Computed properties of Ba2CaAu (Amm2)

Ba2CaAu was built from Ba2MgAu (Amm2) by replacing Mg by Ca.

Our DFT code relaxed the cell in r2SCAN, with our DFT code's soft PAW datasets, plane waves to 500 eV, Gaussian smearing of 0.1 eV. A copy was also relaxed with the hybrid HSE06 (our DFT code).

Computing times, on virtual CPUs of a shared AMD EPYC server
Method | k-points | One run
r2SCAN (our DFT code) | 8×9×9 | 2.2 min on 1 CPU
r2SCAN+SOC (our DFT code) | 8×9×9 | 1.9 min on 2 CPUs
HSE06 (our DFT code) | 7×7×7 | 61 s on 6 CPUs
One run is the wall time to compute the 4-atom cell from scratch, at fixed geometry with those k-points, plus any analysis of its bands, orbitals and charges, which differs between methods.

The cell's proportions changed by 44% as it relaxed. The plasma energy is the unscreened one, from the bands' slopes on the Fermi surface, which was sampled on a fine grid of its own, and not on the k-mesh. It is not the plasmon's energy, which is shifted by transitions between bands. Among metals that have been measured, Drude fits to optical data mostly come within 10% of such values for simple and noble metals. They are up to about 40% lower for transition metals and their compounds, and lower still for strongly correlated ones. The mean over directions is a root mean square. Spin-orbit coupling can matter with Au: in tests on metals with 5d elements, it lowered the plasma energy by 5% typically and 17% at most. The product ρλ of resistivity and mean free path follows from the Fermi surface alone, which was sampled on a fine grid of its own, and not on the k-mesh. It assumes one mean free path λ for all electrons, and gives neither ρ nor λ by itself. The smaller it is, the less resistivity a thin film's or wire's surfaces add. As a guide to real films it is rough: among metals that have been measured, fits to resistivity against thickness match it for some, and are larger for most, at times tenfold. The mean over directions is a harmonic one. Spin-orbit coupling can matter with Au: in tests on W and Pt, it raised ρλ by 10 to 25%. HSE06 tends to make a metal's bands too wide and its moments too large, so a GGA is often nearer to measurement.

Formation energy (eV/atom): r2SCAN gives −0.357, HSE06 gives −0.316
Volume per atom (Å³): r2SCAN gives 44.65, HSE06 gives 46.02
Drude plasma energy (mean over directions), in eV: r2SCAN gives 2.44
Resistivity times mean free path, ρλ (mean over directions), in 10⁻¹⁶ Ω m²: r2SCAN gives 26.6

It has no band gap in r2SCAN. It has none in HSE06 either. Local-orbital LDA in the program SIESTA has no result, as it relaxes the crystal to another structure.

At 0 K, PBEsol in our DFT code finds an imaginary vibration in a supercell of 48 atoms, which may only come from too few k-points.

The crystal is orthorhombic (Amm2). Its primitive cell in JSON:
{"lattice_angstrom": [[4.2393, 0.0, 0.0], [0.0, 2.5776, 8.1731], [0.0, -2.5776, 8.1731]], "species": ["Ca", "Ba", "Ba", "Au"], "fractional": [[0.0, 0.3183, 0.3183], [0.0, 0.9907, 0.9907], [0.5, 0.6643, 0.6643], [0.5, 0.455, 0.455]]}